Computed properties of K2NaI3 (Immm)

The starting structure is a calculated one from the Alexandria database (agm003419129).

Structure relaxed by HSE06 in our DFT code. Also run on that structure: rSCAN (GPAW). Relaxed separately: r2SCAN (our DFT code) and the machine-learned potential PET-OMat-S.

Computing times, on virtual CPUs of a shared AMD EPYC server
Method | k-points | One run
HSE06 (our DFT code) | 5×5×5 | 37 s on 4 CPUs
r2SCAN (our DFT code) | 5×5×5 | 35 s on 1 CPU
rSCAN (GPAW) | 5×5×5 | not given
TASK (VASP) | 5×5×5 | not given
DD-PBE0 (VASP) | 3×3×3 | not given
HSE06+BSE (VASP) | 5×5×5 | not given
PET-OMat-S | n/a | under 1 s on 1 CPU
One run is the wall time to compute the 6-atom cell from scratch, at fixed geometry with those k-points, plus any analysis of its bands, orbitals and charges, which differs between methods. One run of DD-PBE0 (VASP) leaves out the run for its permittivity. The time of a method with +BSE in its name includes its semilocal bands and screening, but not the run whose gap it borrows.

Spin-orbit coupling is left out of the properties listed below, though the crystal holds I. The formation energy's elemental references include the I2 molecule.

Property | Method and value
Band gap (eV) | HSE06 gives 4.68, r2SCAN gives 4.39, rSCAN gives 4.27
Formation energy (eV/atom) | HSE06 gives −1.606, r2SCAN gives −1.737, PET-OMat-S gives −1.510
Volume per atom (Å³) | HSE06 gives 41.73, r2SCAN gives 40.95, PET-OMat-S gives 42.53
Bulk modulus (GPa) | PET-OMat-S gives 11
Harmonic-mean electron mass (m_e) | r2SCAN gives 0.328
Harmonic-mean hole mass (m_e) | r2SCAN gives 1.05
Shear modulus (GPa) | PET-OMat-S gives 6
Debye temperature from elasticity (K) | PET-OMat-S gives 131

In HSE06 the gap is direct. TASK in the program VASP disagrees on the harmonic-mean hole mass, giving 1.55 m_e. The hybrid DD-PBE0 in the program VASP disagrees on the band gap, giving 6.03 eV. Excitons were added by the Bethe-Salpeter equation (HSE06+BSE, in VASP), on PBEsol bands moved rigidly to the gap of HSE06. The equation's k-mesh and limited bands can put its refractive index 5% off, or 10% near the absorption edge. HSE06's gap is often 1 to 3 eV too narrow in a wide-gap crystal, and about 1 eV in a thin film, which puts the excitons too low by as much, and an index up to 15% too high. In HSE06+BSE, the mean refractive index at 589 nm is 1.98.

At 0 K, HSE06 finds no imaginary vibration at the zone centre.

The crystal is orthorhombic (Immm). Its primitive cell in fractional coordinates:
a, b, c = 4.861, 6.992, 8.509 Å; α, β, γ = 114.26°, 106.6°, 90°
Na 0 0 0
K 0.6694 0.6694 0.3389
K 0.3306 0.3306 0.6611
I 0 0.5 0
I 0.3478 0.8478 0.6955
I 0.6522 0.1522 0.3045

K has 6 I at 3.48 to 3.58 Å; Na has 6 I at 3.31 to 3.50 Å.